Relaxed structures: Sn4As3

In Sn4As3, every Sn atom was replaced by Zn, Ga or Tl. Each began in the structure of Sn4As3, and the atoms and the lattice relaxed within its symmetry.

Sn4As3 (R-3m), relaxed in MS2 (VASP):
{"group": "R-3m", "cell": {"a": 4.068, "c": 35.699}, "sites": [["As", "3b", 0, 0, 0.5], ["As", "6c", 0, 0, 0.0706], ["Sn", "6c", 0, 0, 0.2116], ["Sn", "6c", 0, 0, 0.3636]]}

Tl4As3 (R-3m), relaxed in MS2 (VASP):
{"group": "R-3m", "cell": {"a": 4.135, "c": 35.827}, "sites": [["As", "3b", 0, 0, 0.5], ["As", "6c", 0, 0, 0.0744], ["Tl", "6c", 0, 0, 0.2124], ["Tl", "6c", 0, 0, 0.3644]]}

Tl4As3 (R-3m), held on the lattice of Sn4As3, relaxed in PBEsol (VASP):
{"group": "R-3m", "cell": {"a": 4.082, "c": 35.885}, "sites": [["As", "3b", 0, 0, 0.5], ["As", "6c", 0, 0, 0.0745], ["Tl", "6c", 0, 0, 0.2125], ["Tl", "6c", 0, 0, 0.3638]]}
